Relaxed structures: InAl3O6

Biaxial strain was applied to InAl3O6 in the (0001) plane. Positive strain is tensile. Indices refer to the conventional cell of the ordered crystal (R3). The atoms and the rest of the lattice relaxed, so that the only stress is the imposed one.

InAl3O6 (R3), relaxed in revTPSS (VASP):
{"group": "R3", "cell": {"a": 4.983, "c": 13.344}, "sites": [["Al", "3a", 0, 0, 0.1532], ["Al", "3a", 0, 0, 0.6449], ["Al", "3a", 0, 0, 0.851], ["In", "3a", 0, 0, 0.3685], ["O", "9b", 0.0092, 0.6547, 0.9102], ["O", "9b", 0.0235, 0.4084, 0.4172]]}

InAl3O6 (R3), relaxed in PBEsol+D3(BJ) (SIESTA):
{"group": "R3", "cell": {"a": 4.965, "c": 13.201}, "sites": [["Al", "3a", 0, 0, 0.1539], ["Al", "3a", 0, 0, 0.6444], ["Al", "3a", 0, 0, 0.852], ["In", "3a", 0, 0, 0.3717], ["O", "9b", 0.0095, 0.6534, 0.9097], ["O", "9b", 0.0232, 0.4091, 0.4163]]}

InAl3O6 (R3), -2% biaxial strain in the (0001) plane, relaxed in PBEsol (VASP):
{"group": "R3", "cell": {"a": 4.865, "c": 13.494}, "sites": [["Al", "3a", 0, 0, 0.1501], ["Al", "3a", 0, 0, 0.3542], ["Al", "3a", 0, 0, 0.8454], ["In", "3a", 0, 0, 0.634], ["O", "9b", 0.0199, 0.6773, 0.4229], ["O", "9b", 0.0729, 0.3555, 0.9159]]}

InAl3O6 (R3), -2% biaxial strain in the (0001) plane, relaxed in PBEsol+D3(BJ) (SIESTA):
{"group": "R3", "cell": {"a": 4.866, "c": 13.375}, "sites": [["Al", "3a", 0, 0, 0.1492], ["Al", "3a", 0, 0, 0.3548], ["Al", "3a", 0, 0, 0.8446], ["In", "3a", 0, 0, 0.6299], ["O", "9b", 0.0213, 0.6791, 0.4236], ["O", "9b", 0.077, 0.3545, 0.9169]]}

InAl3O6 (R3), -1% biaxial strain in the (0001) plane, relaxed in PBEsol (VASP):
{"group": "R3", "cell": {"a": 4.915, "c": 13.407}, "sites": [["Al", "3a", 0, 0, 0.1495], ["Al", "3a", 0, 0, 0.3546], ["Al", "3a", 0, 0, 0.8462], ["In", "3a", 0, 0, 0.6333], ["O", "9b", 0.0205, 0.6776, 0.4229], ["O", "9b", 0.0725, 0.3565, 0.9159]]}

InAl3O6 (R3), -1% biaxial strain in the (0001) plane, relaxed in PBEsol+D3(BJ) (SIESTA):
{"group": "R3", "cell": {"a": 4.916, "c": 13.286}, "sites": [["Al", "3a", 0, 0, 0.1486], ["Al", "3a", 0, 0, 0.3552], ["Al", "3a", 0, 0, 0.8454], ["In", "3a", 0, 0, 0.6291], ["O", "9b", 0.022, 0.6795, 0.4236], ["O", "9b", 0.0764, 0.3556, 0.917]]}

InAl3O6 (R3), +1% biaxial strain in the (0001) plane, relaxed in PBEsol (VASP):
{"group": "R3", "cell": {"a": 5.014, "c": 13.239}, "sites": [["Al", "3a", 0, 0, 0.1524], ["Al", "3a", 0, 0, 0.6447], ["Al", "3a", 0, 0, 0.8514], ["In", "3a", 0, 0, 0.3682], ["O", "9b", 0.0101, 0.6552, 0.9104], ["O", "9b", 0.0249, 0.4051, 0.4174]]}

InAl3O6 (R3), +1% biaxial strain in the (0001) plane, relaxed in PBEsol+D3(BJ) (SIESTA):
{"group": "R3", "cell": {"a": 5.015, "c": 13.119}, "sites": [["Al", "3a", 0, 0, 0.1475], ["Al", "3a", 0, 0, 0.3559], ["Al", "3a", 0, 0, 0.8469], ["In", "3a", 0, 0, 0.6277], ["O", "9b", 0.0232, 0.6802, 0.4237], ["O", "9b", 0.0753, 0.3575, 0.917]]}

InAl3O6 (R3), +2% biaxial strain in the (0001) plane, relaxed in PBEsol (VASP):
{"group": "R3", "cell": {"a": 5.064, "c": 13.159}, "sites": [["Al", "3a", 0, 0, 0.1482], ["Al", "3a", 0, 0, 0.3557], ["Al", "3a", 0, 0, 0.8483], ["In", "3a", 0, 0, 0.6312], ["O", "9b", 0.0221, 0.6785, 0.4229], ["O", "9b", 0.0713, 0.3591, 0.916]]}

InAl3O6 (R3), +2% biaxial strain in the (0001) plane, relaxed in LDA (GPAW):
{"group": "R3", "cell": {"a": 5.027, "c": 13.045}, "sites": [["Al", "3a", 0, 0, 0.1479], ["Al", "3a", 0, 0, 0.3556], ["Al", "3a", 0, 0, 0.8484], ["In", "3a", 0, 0, 0.6314], ["O", "9b", 0.0226, 0.6781, 0.4227], ["O", "9b", 0.0699, 0.3594, 0.9162]]}

InAl3O6 (R3), +2% biaxial strain in the (0001) plane, relaxed in revTPSS (VASP):
{"group": "R3", "cell": {"a": 5.083, "c": 13.181}, "sites": [["Al", "3a", 0, 0, 0.1517], ["Al", "3a", 0, 0, 0.6442], ["Al", "3a", 0, 0, 0.8519], ["In", "3a", 0, 0, 0.3699], ["O", "9b", 0.0096, 0.654, 0.9102], ["O", "9b", 0.0253, 0.4074, 0.4172]]}

InAl3O6 (R3), +2% biaxial strain in the (0001) plane, relaxed in PBEsol+D3(BJ) (SIESTA):
{"group": "R3", "cell": {"a": 5.065, "c": 13.038}, "sites": [["Al", "3a", 0, 0, 0.147], ["Al", "3a", 0, 0, 0.3562], ["Al", "3a", 0, 0, 0.8476], ["In", "3a", 0, 0, 0.6269], ["O", "9b", 0.0238, 0.6806, 0.4237], ["O", "9b", 0.0747, 0.3585, 0.917]]}

InAl3O6 (R3), +2% biaxial strain in the (0001) plane, other dimensions held, relaxed in PBEsol (VASP):
{"group": "R3", "cell": {"a": 5.064, "c": 13.322}, "sites": [["Al", "3a", 0, 0, 0.1488], ["Al", "3a", 0, 0, 0.3556], ["Al", "3a", 0, 0, 0.8481], ["In", "3a", 0, 0, 0.6324], ["O", "9b", 0.0217, 0.678, 0.4227], ["O", "9b", 0.0709, 0.359, 0.9156]]}

InAl3O6 (R3), +2% biaxial strain in the (0001) plane, other dimensions held, relaxed in PBEsol+D3(BJ) (SIESTA):
{"group": "R3", "cell": {"a": 5.065, "c": 13.2}, "sites": [["Al", "3a", 0, 0, 0.1477], ["Al", "3a", 0, 0, 0.3561], ["Al", "3a", 0, 0, 0.8472], ["In", "3a", 0, 0, 0.6282], ["O", "9b", 0.0234, 0.68, 0.4236], ["O", "9b", 0.0743, 0.3585, 0.9167]]}
